Relaxed structures: BaRuCoO5

One point defect at a time was put into BaRuCoO5: O vacancy (site 1 of 3); Ba vacancy. The perfect cell has 32 atoms. Its lattice was held, and the atoms relaxed.

BaRuCoO5 (C2/c), spin-polarized, relaxed in PBEsol (doubtful):
{"group": "C2/c", "cell": {"a": 6.743, "b": 9.335, "c": 7.255, "beta": 111.77}, "sites": [["Ba", "4e", 0, 0.3346, 0.75], ["Co", "4e", 0, 0.3122, 0.25], ["O", "4e", 0, 0.0566, 0.75], ["O", "8f", 0.0885, 0.1914, 0.0999], ["O", "8f", 0.2017, 0.4313, 0.4173], ["Ru", "4a", 0, 0, 0]]}

A neutral O vacancy (site 1 of 3) in BaRuCoO5 (C2/c), 32-atom cell, spin-polarized, relaxed in r2SCAN (doubtful):
31
Lattice="-6.7685 0 0.0001 0.6513 -4.7165 6.8373 0.6513 4.7165 6.8373" pbc="T T T"
O -1.082 -0.502 1.493
O -1.691 1.842 2.76
O -3.27 -0.626 2.968
Ru -1.407 0.019 3.434
O -6.3 0.585 3.911
O -1.073 -1.776 3.958
Co -2.05 -2.868 5.128
Ba -5.434 -1.651 5.128
O -2.05 0.575 5.128
Co -5.434 1.677 5.128
Ba -2.05 3.209 5.128
O 0.361 2.908 6.112
O -3.027 -1.776 6.298
O -4.568 0.585 6.345
Ru -2.692 0.019 6.822
Ru 0.64 4.665 6.901
O -0.83 -0.626 7.288
O -5.8 -2.98 7.5
O -2.408 1.842 7.496
O -4.414 4.043 7.542
Ba 0.079 1.581 8.404
Co -0.106 -1.784 8.472
Co -3.342 2.933 8.621
Ba -3.528 -3.136 8.689
O -3.018 -0.502 8.762
O -5.802 -0.673 9.551
O -4.416 1.737 9.593
Ru -4.088 -0.051 10.192
O -3.809 -1.808 10.981
O -2.897 0.717 11.5
O 0.1 0.717 12.43

A neutral O vacancy (site 1 of 3) in BaRuCoO5 (C2/c), 32-atom cell, spin-polarized, relaxed in PBEsol (doubtful):
31
Lattice="-6.7429 0 -0.016 0.6652 -4.6677 6.7392 0.6652 4.6677 6.7392" pbc="T T T"
O -0.94 -0.542 1.562
O -1.69 1.821 2.69
O -3.209 -0.608 2.866
Ru -1.381 0.023 3.36
O -6.286 0.581 3.845
O -1.055 -1.776 3.975
Co -2.03 -2.861 5.048
Ba -5.401 -1.609 5.04
O -2.03 0.55 5.048
Co -5.401 1.675 5.04
Ba -2.03 3.143 5.048
O 0.355 2.865 6.019
O -3.004 -1.776 6.122
O -4.517 0.581 6.236
Ru -2.678 0.023 6.737
Ru 0.667 4.63 6.782
O -0.85 -0.608 7.231
O -4.357 4.015 7.347
O -5.757 -2.915 7.392
O -2.369 1.821 7.406
Ba 0.082 1.558 8.301
Co -0.031 -1.746 8.378
Ba -3.476 -3.109 8.535
O -3.12 -0.542 8.535
Co -3.363 2.922 8.458
O -4.38 1.753 9.428
O -5.78 -0.653 9.474
Ru -4.062 -0.037 10.054
O -3.749 -1.803 10.817
O -2.781 0.714 11.271
O 0.052 0.714 12.304

A neutral Ba vacancy in BaRuCoO5 (C2/c), 32-atom cell, spin-polarized, relaxed in r2SCAN (doubtful):
31
Lattice="-6.7685 0 0.0001 0.6513 -4.7165 6.8373 0.6513 4.7165 6.8373" pbc="T T T"
O -0.61 -0.544 1.707
O -3.036 -0.666 2.731
O -1.662 1.782 2.762
Ru -1.272 -0.018 3.437
O -6.351 0.652 3.972
O -1.056 -1.819 4.113
Co -2.05 -2.883 5.128
O -2.05 0.52 5.128
Co -5.434 1.714 5.128
Ba -2.05 3.14 5.128
O -3.044 -1.819 6.143
O -1.13 -4.058 6.243
O 0.359 2.929 6.151
O -4.517 0.652 6.284
Ru -6.09 -4.673 6.814
Ru -2.828 -0.018 6.819
O -4.308 4.081 7.396
O -1.064 -0.666 7.525
O -2.437 1.782 7.494
O -5.816 -2.944 7.563
Ba -3.4 -3.141 8.545
Co -0.034 -1.777 8.534
O -3.489 -0.544 8.549
Ba -0.048 1.576 8.549
Co -3.414 2.94 8.559
O -4.4 1.773 9.531
O 0.86 -0.636 9.697
Ru -4.126 0.044 10.279
O -3.807 -1.788 10.942
O -2.318 0.658 10.85
O -4.783 0.597 11.965

A neutral Ba vacancy in BaRuCoO5 (C2/c), 32-atom cell, spin-polarized, relaxed in PBEsol (doubtful):
31
Lattice="-6.7429 0 -0.016 0.6652 -4.6677 6.7392 0.6652 4.6677 6.7392" pbc="T T T"
O -0.597 -0.527 1.675
O -3.012 -0.658 2.686
O -1.664 1.775 2.703
Ru -1.26 -0.03 3.391
O -6.332 0.676 3.922
O -1.014 -1.783 4.067
Co -2.03 -2.859 5.048
O -2.03 0.505 5.048
Co -5.401 1.709 5.04
Ba -2.03 3.119 5.048
O -3.045 -1.783 6.03
O 0.357 2.879 6.069
O -1.122 -4.02 6.162
O -4.47 0.676 6.159
Ru -6.057 -4.62 6.703
Ru -2.799 -0.03 6.706
O -4.261 4.039 7.29
O -5.782 -2.907 7.446
O -1.048 -0.658 7.411
O -2.396 1.775 7.394
Ba -3.353 -3.116 8.389
Co -0.025 -1.758 8.405
O -3.463 -0.527 8.422
Ba -0.041 1.552 8.447
Co -3.369 2.91 8.431
O -4.355 1.761 9.375
O 0.866 -0.629 9.546
Ru -4.08 0.048 10.117
O -2.272 0.648 10.674
O -3.751 -1.789 10.767
O -4.736 0.495 11.78
